Cubic AgCu2Al from first principles

This crystal was derived from ZrCu2Al (Fm-3m) by replacing Zr by Ag.

Structure relaxed by PBEsol in the program VASP. Relaxed separately: the machine-learned potential PET-OMat-S.

Computing times, on virtual CPUs of a shared server
Method | k-points | One run
PBEsol (VASP) | 11×11×11 | not given
r2SCAN (GPAW) | 11×11×11 | 2.3 min on 2 CPUs
PET-OMat-S | n/a | under 1 s on 1 CPU
One run is the wall time to compute the 4-atom cell from scratch, at fixed geometry with those k-points, plus any analysis of its bands, orbitals and charges, which differs between methods.

A machine-learned potential finds that this structure, once disturbed, distorts and gains at least 29 meV per atom. The plasma energy is the unscreened one, from the bands' slopes on the Fermi surface, which was sampled on a fine grid of its own, and not on the k-mesh. It is not the plasmon's energy, which is shifted by transitions between bands. Among metals that have been measured, Drude fits to optical data mostly come within 10% of such values for simple and noble metals. They are up to about 40% lower for transition metals and their compounds, and lower still for strongly correlated ones. The product ρλ of resistivity and mean free path follows from the Fermi surface alone, which was sampled on a fine grid of its own, and not on the k-mesh. It assumes one mean free path λ for all electrons, and gives neither ρ nor λ by itself. The smaller it is, the less resistivity a thin film's or wire's surfaces add. As a guide to real films it is rough: among metals that have been measured, fits to resistivity against thickness match it for some, and are larger for most, at times tenfold.

data_AgCu2Al
_symmetry_space_group_name_H-M 'Fm-3m'
_symmetry_Int_Tables_number 225
_cell_length_a 5.999
_cell_length_b 5.999
_cell_length_c 5.999
_cell_angle_alpha 90
_cell_angle_beta 90
_cell_angle_gamma 90
loop_
_atom_site_label
_atom_site_fract_x
_atom_site_fract_y
_atom_site_fract_z
Al1 0 0 0
Cu1 0.25 0.25 0.25
Ag1 0 0 0.5

Property | PBEsol | PET-OMat-S
Formation energy (eV/atom) | −0.092 | −0.075
Volume per atom (Å³) | 13.49 | 14.03
Drude plasma energy (mean over directions), in eV | 9.14 | n/a
Resistivity times mean free path, ρλ (mean over directions), in 10⁻¹⁶ Ω m² | 7.6 | n/a

It has no band gap in PBEsol.

At 0 K, PBEsol finds no imaginary vibration at the zone centre, though PET-OMat-S finds it unstable, with imaginary vibration in a supercell of 32 atoms (down to 45i cm⁻¹).